Relaxed structures from a DFT study of S on O's site in ZrO2 (P42/nmc)

They can include metastable forms and reference structures, such as a clean host or a free molecule. Learned potentials proposed many of the starting structures, and made any amorphous part.

A periodic cell (O39SZr20, charge +2), relaxed in HSE06:
60
Lattice="3.6008 7.2017 -5.2272 3.6008 7.2017 5.2272 7.2017 -3.6008 -5.2272" pbc="T T T"
O 9.817 2.616 -8.043
O 8.129 4.584 -7.663
Zr 6.364 4.482 -6.572
Zr 9.92 4.505 -6.526
O 6.485 6.238 -5.553
O 6.302 2.7 -5.54
O 9.964 2.676 -5.498
O 9.937 6.311 -5.536
O 13.42 9.861 -5.466
O 8.115 0.983 -4.994
O 4.488 4.419 -4.997
O 8.182 4.479 -5.036
O 8.152 8.099 -5.037
O 11.638 8.126 -4.987
Zr 8.051 6.269 -3.959
Zr 11.669 6.371 -3.995
Zr 8.118 9.89 -3.969
Zr 11.682 9.917 -3.967
Zr 4.471 2.599 -3.919
Zr 8.132 2.802 -3.916
Zr 8.195 -0.557 -3.74
Zr 4.395 5.958 -3.742
O 6.376 -0.793 -2.894
O 2.618 2.447 -2.895
O 6.3 2.702 -2.933
O 9.986 2.951 -2.889
O 9.913 6.066 -2.93
O 6.222 6.191 -2.9
O 9.901 9.901 -2.906
O 6.381 9.986 -2.821
O 4.647 0.911 -2.454
O 7.959 4.492 -2.451
O 4.384 4.356 -2.351
O 8.072 8.016 -2.436
O 11.641 7.994 -2.379
O 4.5 8.1 -2.354
O 8.163 11.808 -2.381
O 8.216 1.046 -2.349
Zr 3.004 0.885 -1.323
Zr 6.393 0.919 -1.314
Zr 2.572 4.49 -1.272
Zr 6.209 4.484 -1.317
Zr 9.602 4.517 -1.319
Zr 6.281 8.101 -1.3
Zr 9.838 8.119 -1.344
Zr 6.429 11.716 -1.275
O 6.302 2.702 -0.289
O 6.27 6.292 -0.312
O 9.731 6.364 -0.317
O 6.241 9.929 -0.275
O 2.793 2.743 -0.246
O 4.566 4.48 0.238
O 8.055 4.505 0.19
O 8.024 8.123 0.189
S 0.909 0.898 0.347
O 4.501 8.103 0.354
Zr 4.534 6.234 1.23
Zr 8.149 6.335 1.269
O 6.289 6.538 2.295
O 4.502 8.104 3.922

A periodic cell (O39SZr20, charge +1, net moment 1 μB), relaxed in HSE06:
60
Lattice="3.6008 7.2017 -5.2272 3.6008 7.2017 5.2272 7.2017 -3.6008 -5.2272" pbc="T T T"
O 9.786 2.579 -7.972
O 8.127 4.516 -7.646
Zr 6.358 4.487 -6.565
Zr 9.902 4.493 -6.484
O 6.553 6.269 -5.646
O 6.289 2.698 -5.5
O 9.942 6.321 -5.516
O 9.934 2.682 -5.441
O 13.575 9.993 -5.394
O 8.158 4.48 -5
O 8.154 8.135 -5.024
O 8.107 0.951 -4.906
O 4.496 4.475 -4.91
O 11.743 8.154 -4.902
Zr 8.019 6.329 -4.005
Zr 4.504 2.633 -3.925
Zr 8.079 2.777 -3.901
Zr 11.699 6.304 -3.918
Zr 8.086 9.864 -3.927
Zr 11.667 9.957 -3.939
Zr 8.146 -0.631 -3.69
Zr 4.377 6.026 -3.638
O 9.831 6.232 -2.953
O 6.313 -0.856 -2.886
O 2.717 2.654 -2.866
O 6.287 2.709 -2.877
O 6.256 6.228 -2.916
O 9.885 9.896 -2.877
O 9.865 2.74 -2.837
O 6.338 9.995 -2.776
O 4.573 0.913 -2.435
O 8.021 4.486 -2.418
O 8.033 8.082 -2.417
O 8.125 0.946 -2.26
O 11.63 7.944 -2.268
O 4.472 8.061 -2.269
O 8.136 11.823 -2.28
O 4.44 4.444 -2.25
Zr 2.761 0.829 -1.532
Zr 9.818 4.59 -1.501
Zr 6.286 0.918 -1.267
Zr 6.29 4.49 -1.278
Zr 6.252 8.116 -1.268
Zr 9.805 8.115 -1.345
Zr 2.586 4.455 -1.212
Zr 6.374 11.753 -1.221
O 9.727 6.345 -0.354
O 6.246 6.287 -0.31
O 2.611 2.613 -0.192
O 6.308 2.708 -0.244
O 6.269 9.928 -0.234
S 0.921 0.869 0.229
O 8.053 4.494 0.196
O 8.033 8.114 0.215
O 4.448 4.453 0.325
O 4.496 8.109 0.256
Zr 8.151 6.285 1.234
Zr 4.462 6.307 1.298
O 6.329 6.38 2.249
O 4.483 8.11 2.762

A periodic cell (O39SZr20), relaxed in HSE06:
60
Lattice="3.6008 7.2017 -5.2272 3.6008 7.2017 5.2272 7.2017 -3.6008 -5.2272" pbc="T T T"
O 9.832 2.605 -8.049
O 8.147 4.513 -7.634
Zr 6.377 4.491 -6.574
Zr 9.912 4.474 -6.499
O 6.519 6.262 -5.608
O 6.3 2.7 -5.518
O 9.949 2.678 -5.475
O 9.886 6.275 -5.523
O 13.352 9.868 -5.503
O 8.145 4.464 -4.99
O 8.168 8.108 -4.998
O 8.122 0.936 -4.928
O 4.485 4.473 -4.929
O 11.605 8.081 -4.897
Zr 8.053 6.306 -3.988
Zr 8.114 9.897 -3.975
Zr 11.682 9.912 -3.976
Zr 4.514 2.641 -3.906
Zr 8.092 2.762 -3.899
Zr 11.686 6.282 -3.902
Zr 8.155 -0.641 -3.714
Zr 4.433 6.045 -3.704
O 6.323 -0.827 -2.888
O 2.708 2.66 -2.892
O 6.301 2.704 -2.899
O 9.898 2.738 -2.884
O 6.279 6.216 -2.896
O 9.848 6.227 -2.937
O 9.901 9.9 -2.897
O 6.357 9.991 -2.829
O 4.566 0.934 -2.402
O 8.044 4.463 -2.395
O 8.052 8.088 -2.407
O 8.128 0.95 -2.273
O 4.471 4.453 -2.272
O 11.654 7.986 -2.286
O 8.149 11.808 -2.289
O 4.498 8.088 -2.232
Zr 2.766 0.889 -1.434
Zr 9.844 4.516 -1.426
Zr 6.298 0.889 -1.261
Zr 2.626 4.48 -1.26
Zr 6.305 4.515 -1.267
Zr 6.286 8.132 -1.274
Zr 9.824 8.112 -1.348
Zr 6.373 11.728 -1.264
O 9.708 6.343 -0.365
O 2.857 2.736 -0.283
O 6.304 2.703 -0.276
O 6.319 6.33 -0.301
O 6.259 9.929 -0.253
O 8.039 4.501 0.229
O 8.06 8.137 0.233
S 0.911 0.895 0.287
O 4.6 4.525 0.33
O 4.502 8.104 0.286
Zr 8.149 6.3 1.243
Zr 4.514 6.323 1.321
O 6.351 6.377 2.283
O 4.501 8.103 2.821

A periodic cell (O39SZr20, charge +1, net moment 1 μB), relaxed in HSE06:
60
Lattice="3.6008 7.2017 -5.2272 3.6008 7.2017 5.2272 7.2017 -3.6008 -5.2272" pbc="T T T"
O 9.83 2.591 -7.986
O 8.155 4.521 -7.643
Zr 6.381 4.495 -6.573
Zr 9.932 4.489 -6.488
O 6.519 6.267 -5.61
O 6.307 2.707 -5.501
O 9.934 2.674 -5.451
O 9.96 6.323 -5.533
O 13.584 9.996 -5.41
O 8.173 4.488 -5.004
O 8.149 8.126 -5.03
O 8.102 0.936 -4.916
O 4.497 4.461 -4.904
O 11.77 8.156 -4.909
Zr 8.036 6.328 -4.003
Zr 4.518 2.626 -3.912
Zr 8.093 2.77 -3.919
Zr 11.725 6.299 -3.93
Zr 8.116 9.859 -3.932
Zr 11.697 9.948 -3.931
Zr 8.19 -0.639 -3.678
Zr 4.424 6.016 -3.649
O 9.854 6.225 -2.977
O 6.332 -0.838 -2.91
O 2.731 2.667 -2.854
O 6.304 2.687 -2.877
O 9.879 2.748 -2.855
O 6.279 6.252 -2.894
O 9.906 9.908 -2.878
O 6.38 10.006 -2.768
O 4.574 0.909 -2.424
O 8.017 4.484 -2.43
O 8.063 8.086 -2.417
O 8.151 0.945 -2.263
O 11.649 7.968 -2.284
O 4.506 8.107 -2.27
O 8.154 11.836 -2.272
O 4.467 4.441 -2.244
Zr 2.772 0.832 -1.501
Zr 9.826 4.592 -1.534
Zr 6.303 0.915 -1.285
Zr 6.308 4.483 -1.26
Zr 6.283 8.109 -1.267
Zr 9.832 8.122 -1.337
Zr 2.605 4.448 -1.218
Zr 6.392 11.745 -1.219
O 9.692 6.34 -0.394
O 6.26 6.286 -0.295
O 2.619 2.615 -0.187
O 6.308 2.694 -0.243
O 6.272 9.919 -0.229
S 0.864 0.864 0.229
O 8.051 4.482 0.202
O 8.044 8.119 0.222
O 4.466 4.454 0.329
O 4.5 8.098 0.257
Zr 8.166 6.279 1.231
Zr 4.488 6.302 1.307
O 6.349 6.366 2.267
O 4.507 8.115 2.764

A periodic cell (O39SZr20, charge +6), relaxed in DD-RSH-CAM:
60
Lattice="3.6008 7.2017 -5.2272 3.6008 7.2017 5.2272 7.2017 -3.6008 -5.2272" pbc="T T T"
S 10.247 4.493 -8.822
O 10.464 3.305 -7.896
O 10.497 5.664 -7.865
O 8.158 4.495 -7.611
Zr 6.283 4.435 -6.62
Zr 9.71 4.517 -6.08
O 6.217 6.296 -5.467
O 6.351 2.654 -5.449
O 9.932 2.656 -5.366
O 6.422 -0.884 -5.325
O 9.816 6.404 -5.343
O 13.616 9.892 -5.311
O 8.17 1.038 -5.113
O 4.559 4.316 -5.146
O 11.694 8.111 -5.063
O 8.034 8.166 -5.067
O 8.043 4.546 -4.939
O 4.394 8.098 -4.338
Zr 4.745 5.957 -4.057
Zr 8.322 -0.566 -4.009
Zr 4.543 2.622 -3.97
Zr 11.536 9.891 -4.044
Zr 8.003 2.759 -3.859
Zr 11.803 6.303 -3.912
Zr 8.093 9.905 -3.889
Zr 8.156 6.44 -3.837
O 2.811 2.525 -2.825
O 6.247 2.754 -2.769
O 9.805 2.758 -2.758
O 10 6.321 -2.77
O 6.264 6.465 -2.773
O 6.294 9.784 -2.777
O 9.89 9.941 -2.836
O 4.71 0.594 -2.49
O 8.042 0.874 -2.475
O 4.439 4.56 -2.506
O 11.907 8.268 -2.478
O 8.051 4.621 -2.435
O 8.216 8.099 -2.411
O 8.031 11.718 -2.445
Zr 2.876 0.802 -1.46
Zr 9.821 4.533 -1.424
Zr 6.275 4.554 -1.306
Zr 10.061 8.093 -1.321
Zr 6.297 11.727 -1.257
Zr 6.318 0.973 -1.2
Zr 2.768 4.429 -1.231
Zr 6.524 8.139 -1.246
O 2.587 2.666 -0.22
O 6.302 2.7 -0.166
O 6.273 6.343 -0.183
O 6.273 9.91 -0.19
O 7.962 4.489 0.083
O 8.074 8.074 0.137
O 4.494 4.466 0.184
O 4.407 8.14 0.257
Zr 7.892 6.26 1.166
Zr 4.4 6.276 1.358
O 6.268 6.272 2.372
O 4.518 8.042 3.038

A periodic cell (O39SZr20, charge +5, net moment 1 μB), relaxed in DD-RSH-CAM:
60
Lattice="3.6008 7.2017 -5.2272 3.6008 7.2017 5.2272 7.2017 -3.6008 -5.2272" pbc="T T T"
S 9.983 4.505 -8.781
O 10.467 3.331 -7.816
O 10.551 5.644 -7.758
O 8.197 4.5 -7.545
Zr 6.289 4.454 -6.604
Zr 9.766 4.513 -6.043
O 6.37 2.665 -5.463
O 6.191 6.326 -5.469
O 13.564 9.81 -5.382
O 9.928 2.633 -5.327
O 9.809 6.406 -5.307
O 8.168 1.001 -5.083
O 4.589 4.354 -5.116
O 11.688 8.082 -5.058
O 8.046 8.171 -5.069
O 8.053 4.546 -4.915
O 4.093 8.1 -4.468
Zr 11.614 9.906 -4.055
Zr 8.282 -0.654 -4.009
Zr 4.564 2.66 -3.977
Zr 4.695 6.036 -4.041
Zr 8.028 2.734 -3.871
Zr 11.82 6.32 -3.91
Zr 8.131 9.893 -3.886
Zr 8.167 6.426 -3.829
O 9.913 9.98 -2.851
O 2.831 2.514 -2.847
O 6.265 2.769 -2.788
O 9.816 2.782 -2.772
O 10.032 6.308 -2.784
O 6.246 6.525 -2.81
O 6.289 9.723 -2.831
O 4.738 0.584 -2.487
O 8.056 0.857 -2.479
O 4.431 4.584 -2.499
O 11.926 8.257 -2.469
O 8.063 4.664 -2.418
O 8.247 8.097 -2.409
O 8.026 11.707 -2.432
Zr 2.902 0.794 -1.467
Zr 9.861 4.543 -1.4
Zr 6.294 4.54 -1.308
Zr 6.53 8.137 -1.26
Zr 10.088 8.116 -1.339
Zr 6.274 11.715 -1.283
Zr 6.337 0.945 -1.194
Zr 2.773 4.426 -1.205
O 2.538 2.627 -0.255
O 6.323 2.693 -0.193
O 6.28 6.34 -0.215
O 9.957 6.395 -0.18
O 6.276 9.919 -0.222
O 7.956 4.494 0.066
O 8.052 8.115 0.146
O 4.492 4.443 0.195
O 4.421 8.13 0.301
Zr 7.957 6.281 1.144
Zr 4.426 6.256 1.379
O 6.294 6.248 2.366
O 4.54 8.018 3.054

A periodic cell (O39SZr20, charge +4), relaxed in DD-RSH-CAM:
60
Lattice="3.6008 7.2017 -5.2272 3.6008 7.2017 5.2272 7.2017 -3.6008 -5.2272" pbc="T T T"
S 10.714 4.796 -8.84
O 9.884 2.335 -8.177
O 8.156 4.524 -7.572
Zr 6.274 4.489 -6.566
Zr 9.752 4.554 -6.204
O 6.3 2.683 -5.488
O 9.958 2.731 -5.479
O 6.094 6.39 -5.458
O 9.936 6.42 -5.507
O 13.796 9.97 -5.529
O 8.177 1.15 -5.154
O 4.521 4.322 -5.04
O 8.041 4.61 -4.969
O 8.086 8.177 -5.05
O 11.781 8.19 -5.041
Zr 8.383 -0.435 -4.056
Zr 4.572 2.544 -3.975
Zr 8.031 2.831 -3.894
Zr 4.541 5.912 -3.912
Zr 11.758 6.332 -3.92
Zr 8.055 6.459 -3.899
Zr 8.18 9.93 -3.888
Zr 11.747 9.934 -3.917
O 6.469 -1.078 -3.048
O 2.815 2.599 -2.916
O 9.86 2.781 -2.899
O 9.854 6.216 -2.949
O 6.338 9.823 -2.873
O 9.967 9.935 -2.856
O 6.295 2.627 -2.838
O 6.278 6.393 -2.834
O 4.646 0.703 -2.45
O 8.148 0.935 -2.441
O 4.592 4.456 -2.409
O 8.011 4.498 -2.401
O 11.689 7.932 -2.425
O 8.162 8.104 -2.403
O 8.09 11.7 -2.389
O 4.27 7.891 -2.318
Zr 9.844 4.527 -1.477
Zr 2.829 0.88 -1.44
Zr 2.718 4.523 -1.396
Zr 6.309 4.534 -1.277
Zr 6.415 8.114 -1.3
Zr 9.986 8.067 -1.348
Zr 6.338 11.737 -1.27
Zr 6.378 1.044 -1.239
O 2.521 2.639 -0.315
O 10.196 6.263 -0.334
O 6.265 9.877 -0.294
O 6.315 2.759 -0.206
O 6.292 6.293 -0.211
O 4.411 4.471 0.229
O 8.152 4.506 0.198
O 8.095 8.008 0.153
O 4.45 8.119 0.301
Zr 4.426 6.295 1.285
Zr 7.934 6.258 1.271
O 6.272 6.282 2.363
O 4.538 8.127 2.993

A periodic cell (O39SZr20, charge +3, net moment 1 μB), relaxed in DD-RSH-CAM:
60
Lattice="3.6008 7.2017 -5.2272 3.6008 7.2017 5.2272 7.2017 -3.6008 -5.2272" pbc="T T T"
O 9.791 2.596 -7.995
O 8.132 4.579 -7.677
Zr 6.37 4.484 -6.572
Zr 9.929 4.518 -6.509
O 6.505 6.258 -5.585
O 10.004 6.342 -5.552
O 6.299 2.699 -5.538
O 9.956 2.673 -5.484
O 13.548 9.981 -5.395
O 8.188 4.493 -5.05
O 8.168 8.103 -5.072
O 8.118 0.969 -4.971
O 4.487 4.438 -4.974
O 11.736 8.185 -4.983
Zr 8.031 6.283 -3.977
Zr 11.689 6.393 -4.011
Zr 4.48 2.598 -3.94
Zr 8.126 2.807 -3.934
Zr 8.116 9.849 -3.943
Zr 11.682 9.958 -3.943
Zr 8.216 -0.556 -3.695
Zr 4.373 5.959 -3.69
O 9.905 6.06 -2.96
O 6.383 -0.826 -2.911
O 2.634 2.429 -2.887
O 6.302 2.705 -2.931
O 9.97 2.966 -2.878
O 6.217 6.219 -2.921
O 9.901 9.9 -2.897
O 6.401 10.005 -2.775
O 4.696 0.9 -2.491
O 7.913 4.503 -2.486
O 8.068 8.021 -2.449
O 11.633 7.956 -2.354
O 8.171 11.841 -2.359
O 8.233 1.041 -2.332
O 4.365 4.359 -2.335
O 4.499 8.095 -2.347
Zr 3.061 0.85 -1.406
Zr 9.547 4.554 -1.4
Zr 6.416 0.942 -1.313
Zr 6.185 4.462 -1.321
Zr 6.272 8.087 -1.284
Zr 9.831 8.114 -1.346
Zr 2.551 4.478 -1.238
Zr 6.451 11.731 -1.24
O 6.304 2.703 -0.274
O 6.198 6.262 -0.33
O 9.719 6.344 -0.344
O 6.251 9.932 -0.262
O 2.658 2.624 -0.175
O 4.468 4.419 0.243
O 8.038 4.504 0.157
O 8.017 8.108 0.175
S 0.913 0.899 0.281
O 4.502 8.103 0.372
Zr 4.514 6.211 1.213
Zr 8.172 6.322 1.252
O 6.299 6.545 2.262
O 4.503 8.102 3.937

A periodic cell (O39SZr20, charge +2), relaxed in DD-RSH-CAM:
60
Lattice="3.6008 7.2017 -5.2272 3.6008 7.2017 5.2272 7.2017 -3.6008 -5.2272" pbc="T T T"
O 9.805 2.609 -8.05
O 8.137 4.584 -7.656
Zr 6.374 4.481 -6.576
Zr 9.92 4.5 -6.514
O 6.302 2.699 -5.558
O 6.506 6.236 -5.574
O 9.943 6.307 -5.55
O 9.973 2.673 -5.506
O 13.402 9.861 -5.479
O 8.126 0.975 -4.979
O 4.479 4.427 -4.982
O 8.184 4.472 -5.025
O 8.158 8.096 -5.028
O 11.628 8.125 -4.972
Zr 8.047 6.264 -3.962
Zr 11.664 6.372 -3.994
Zr 8.121 9.888 -3.978
Zr 11.678 9.918 -3.976
Zr 4.468 2.604 -3.915
Zr 8.135 2.8 -3.913
Zr 8.203 -0.562 -3.733
Zr 4.387 5.962 -3.732
O 6.376 -0.786 -2.909
O 2.617 2.447 -2.904
O 6.302 2.702 -2.949
O 9.986 2.949 -2.897
O 9.91 6.061 -2.943
O 6.221 6.184 -2.917
O 9.901 9.901 -2.92
O 6.391 9.995 -2.828
O 4.655 0.92 -2.448
O 7.951 4.482 -2.444
O 8.064 8.017 -2.428
O 11.633 7.982 -2.36
O 8.171 11.819 -2.363
O 8.218 1.032 -2.336
O 4.382 4.368 -2.339
O 4.499 8.101 -2.325
Zr 3.019 0.887 -1.325
Zr 6.397 0.915 -1.314
Zr 2.567 4.491 -1.272
Zr 6.203 4.49 -1.321
Zr 9.586 4.516 -1.323
Zr 6.282 8.105 -1.29
Zr 9.827 8.119 -1.35
Zr 6.436 11.716 -1.272
O 2.812 2.745 -0.26
O 6.303 2.703 -0.306
O 6.264 6.297 -0.325
O 9.71 6.365 -0.338
O 6.232 9.93 -0.283
O 8.049 4.508 0.2
O 8.022 8.131 0.201
O 4.577 4.48 0.255
S 0.91 0.898 0.35
O 4.502 8.103 0.377
Zr 4.538 6.233 1.232
Zr 8.153 6.341 1.264
O 6.294 6.544 2.281
O 4.502 8.104 3.938

A periodic cell (O39SZr20, charge +1, net moment 1 μB), relaxed in DD-RSH-CAM:
60
Lattice="3.6008 7.2017 -5.2272 3.6008 7.2017 5.2272 7.2017 -3.6008 -5.2272" pbc="T T T"
O 9.772 2.574 -7.981
O 8.13 4.516 -7.637
Zr 6.365 4.484 -6.565
Zr 9.905 4.492 -6.48
O 6.567 6.271 -5.664
O 6.288 2.698 -5.512
O 9.936 2.686 -5.451
O 9.945 6.319 -5.532
O 13.563 9.995 -5.411
O 8.159 4.475 -4.989
O 8.169 8.132 -5.01
O 8.119 0.951 -4.893
O 4.484 4.475 -4.894
O 11.744 8.158 -4.885
Zr 8.02 6.327 -4.011
Zr 4.504 2.633 -3.919
Zr 8.081 2.775 -3.895
Zr 11.699 6.304 -3.921
Zr 8.089 9.86 -3.93
Zr 11.661 9.962 -3.94
Zr 8.158 -0.621 -3.681
Zr 4.371 6.017 -3.627
O 9.832 6.225 -2.97
O 6.313 -0.849 -2.906
O 2.714 2.653 -2.879
O 6.288 2.709 -2.889
O 9.868 2.739 -2.851
O 6.261 6.215 -2.933
O 9.884 9.894 -2.887
O 6.351 9.999 -2.782
O 4.58 0.923 -2.426
O 8.014 4.473 -2.41
O 8.029 8.082 -2.408
O 4.474 8.056 -2.253
O 8.142 11.831 -2.26
O 8.13 0.935 -2.242
O 4.436 4.453 -2.228
O 11.624 7.933 -2.25
Zr 2.767 0.835 -1.543
Zr 9.813 4.588 -1.514
Zr 6.286 0.917 -1.267
Zr 6.291 4.49 -1.278
Zr 6.249 8.117 -1.261
Zr 9.796 8.115 -1.346
Zr 2.582 4.462 -1.209
Zr 6.38 11.75 -1.216
O 9.704 6.343 -0.378
O 6.309 2.707 -0.258
O 6.242 6.288 -0.323
O 2.625 2.617 -0.209
O 6.267 9.926 -0.243
S 0.912 0.869 0.247
O 8.036 4.498 0.21
O 8.03 8.119 0.226
O 4.45 4.451 0.344
O 4.496 8.109 0.268
Zr 8.152 6.289 1.229
Zr 4.462 6.309 1.296
O 6.33 6.39 2.234
O 4.482 8.112 2.768

A periodic cell (O39SZr20), relaxed in DD-RSH-CAM:
60
Lattice="3.6008 7.2017 -5.2272 3.6008 7.2017 5.2272 7.2017 -3.6008 -5.2272" pbc="T T T"
O 9.823 2.59 -8.058
O 8.151 4.51 -7.627
Zr 6.385 4.487 -6.579
Zr 9.912 4.469 -6.494
O 6.535 6.263 -5.628
O 6.3 2.7 -5.532
O 9.951 2.678 -5.484
O 9.886 6.269 -5.535
O 13.332 9.874 -5.522
O 8.146 4.458 -4.979
O 8.179 8.105 -4.988
O 8.13 0.932 -4.913
O 4.477 4.477 -4.914
O 11.594 8.078 -4.88
Zr 8.052 6.304 -3.996
Zr 8.116 9.897 -3.982
Zr 11.681 9.912 -3.984
Zr 4.514 2.645 -3.902
Zr 8.091 2.76 -3.894
Zr 11.683 6.279 -3.904
Zr 8.157 -0.629 -3.698
Zr 4.431 6.032 -3.687
O 9.844 6.218 -2.952
O 6.319 -0.817 -2.9
O 2.705 2.659 -2.904
O 6.3 2.704 -2.911
O 9.9 2.738 -2.896
O 6.284 6.206 -2.908
O 9.901 9.899 -2.913
O 6.366 10.006 -2.837
O 4.571 0.948 -2.394
O 8.039 4.448 -2.386
O 8.048 8.091 -2.4
O 8.132 0.94 -2.253
O 4.467 4.462 -2.251
O 11.647 7.969 -2.268
O 8.155 11.825 -2.272
O 4.498 8.086 -2.213
Zr 2.774 0.893 -1.446
Zr 9.836 4.514 -1.439
Zr 9.815 8.114 -1.353
Zr 6.296 0.885 -1.258
Zr 2.62 4.48 -1.255
Zr 6.307 4.519 -1.263
Zr 6.287 8.138 -1.268
Zr 6.379 11.729 -1.258
O 9.692 6.342 -0.385
O 2.877 2.733 -0.302
O 6.305 2.702 -0.29
O 6.32 6.336 -0.313
O 6.258 9.929 -0.262
O 8.029 4.504 0.24
O 8.059 8.144 0.244
S 0.911 0.898 0.306
O 4.609 4.527 0.348
O 4.502 8.104 0.295
Zr 8.152 6.303 1.235
Zr 4.517 6.327 1.32
O 6.356 6.387 2.27
O 4.501 8.104 2.829

A periodic cell (O39SZr20, charge +1, net moment 1 μB), relaxed in DD-RSH-CAM:
60
Lattice="3.6008 7.2017 -5.2272 3.6008 7.2017 5.2272 7.2017 -3.6008 -5.2272" pbc="T T T"
O 9.816 2.586 -7.993
O 8.159 4.522 -7.635
Zr 6.39 4.497 -6.572
Zr 9.936 4.488 -6.482
O 6.54 6.27 -5.629
O 9.965 6.323 -5.55
O 6.307 2.709 -5.512
O 9.936 2.677 -5.459
O 13.568 9.998 -5.428
O 8.175 4.483 -4.995
O 8.167 8.122 -5.017
O 8.113 0.933 -4.901
O 4.479 4.461 -4.888
O 11.773 8.162 -4.895
Zr 8.035 6.325 -4.009
Zr 4.518 2.625 -3.903
Zr 8.095 2.769 -3.913
Zr 11.726 6.303 -3.935
Zr 8.121 9.854 -3.938
Zr 11.688 9.951 -3.928
Zr 8.2 -0.641 -3.678
Zr 4.417 6.002 -3.632
O 9.854 6.216 -2.993
O 6.332 -0.827 -2.933
O 2.726 2.665 -2.867
O 6.307 2.685 -2.89
O 9.882 2.75 -2.866
O 6.281 6.242 -2.91
O 9.905 9.911 -2.885
O 6.392 10.009 -2.777
O 4.573 0.922 -2.413
O 8.015 4.472 -2.421
O 8.06 8.088 -2.41
O 8.156 0.925 -2.253
O 11.643 7.957 -2.263
O 4.508 8.106 -2.254
O 8.159 11.848 -2.25
O 4.464 4.448 -2.223
Zr 2.771 0.844 -1.502
Zr 9.823 4.595 -1.548
Zr 6.301 0.913 -1.292
Zr 6.31 4.484 -1.26
Zr 6.283 8.107 -1.262
Zr 9.824 8.127 -1.34
Zr 2.602 4.45 -1.211
Zr 6.396 11.731 -1.22
O 9.671 6.342 -0.416
O 6.31 2.693 -0.258
O 6.259 6.288 -0.307
O 2.638 2.625 -0.199
O 6.271 9.914 -0.239
S 0.84 0.841 0.244
O 8.032 4.485 0.218
O 8.044 8.126 0.232
O 4.475 4.454 0.35
O 4.502 8.1 0.267
Zr 8.164 6.287 1.227
Zr 4.49 6.305 1.304
O 6.348 6.38 2.258
O 4.508 8.119 2.766
